Relaxed structures: Ga2AlPAs2

The amount of Pb in strained Ga2AlPAs2 was varied, by putting it in place of one Ga atom (next to 2 As and 2 P) in cells of 30 and 12 atoms. In each cell the atoms and the lattice normal to the strained plane relaxed.

Ga2AlPAs2 (Imm2), under -1% of biaxial strain in the (010) plane ({100} on the underlying tetragonal axes), relaxed in PBEsol (VASP):
{"group": "Imm2", "cell": {"a": 3.921, "b": 3.985, "c": 16.572}, "sites": [["Al", "2b", 0, 0.5, 0.6622], ["As", "2a", 0, 0, 0.2486], ["As", "2a", 0, 0, 0.919], ["Ga", "2b", 0, 0.5, 0.0034], ["Ga", "2b", 0, 0.5, 0.3331], ["P", "2a", 0, 0, 0.5837]]}

Pb substituting for Ga (next to 2 As and 2 P) in Ga2AlPAs2 (Imm2), under -1% of biaxial strain in the (010) plane ({100} on the underlying tetragonal axes), 10% Pb, relaxed in PBEsol (VASP):
30
Lattice="-7.8425 0 4.0606 -3.921 0 -8.1206 5.8817 -8.2861 2.03" pbc="T T T"
Ga -1.914 -2.81 -6.081
As -3.908 -1.462 -5.835
Al -3.917 -5.595 -4.103
As -1.96 -4.177 -4.06
Al -0.004 -5.595 -4.018
As -5.901 -4.19 -4.021
Ga -1.89 -8.234 -2.063
As -7.841 -1.327 -2.089
Pb -5.882 -8.278 -2.03
P 0.049 -6.89 -2.016
P -3.706 -6.749 -2.043
Ga -5.882 -2.764 -2.03
Ga -2.007 -2.81 -2.04
As -3.922 -1.327 -1.971
Ga 1.992 -8.215 -1.932
Al -3.877 -5.578 0.01
Al 0 -5.606 0
As -5.862 -4.19 -0.039
As -1.931 -4.129 0.028
As 1.931 -4.129 -0.028
As -7.855 -1.462 1.775
Ga -1.992 -8.215 1.932
P -3.921 -6.865 2.03
P -0.049 -6.89 2.016
P 3.706 -6.749 2.043
Ga -5.86 -2.808 1.975
As -3.921 -1.342 2.03
Ga 1.89 -8.234 2.063
Ga -1.982 -2.808 2.086
Al -3.965 -5.578 4.051

Pb substituting for Ga (next to 2 As and 2 P) in Ga2AlPAs2 (Imm2), under -1% of biaxial strain in the (010) plane ({100} on the underlying tetragonal axes), 25% Pb, relaxed in PBEsol (VASP):
12
Lattice="3.922 0 4.1931 -3.9204 0 4.1915 1.9602 -8.2861 -2.0958" pbc="T T T"
Al 0 -5.634 0
As 1.905 -4.151 -0.014
Pb 0 -0.129 0
Ga 1.961 -8.115 2.097
P 0.092 -6.727 2.119
P 3.83 -6.727 2.074
Ga 1.961 -2.852 2.097
Ga -1.96 -2.832 2.096
As 0.002 -1.439 2.391
Al 0.001 -5.519 4.192
As 2.017 -4.151 4.207
As 0 -1.439 5.993
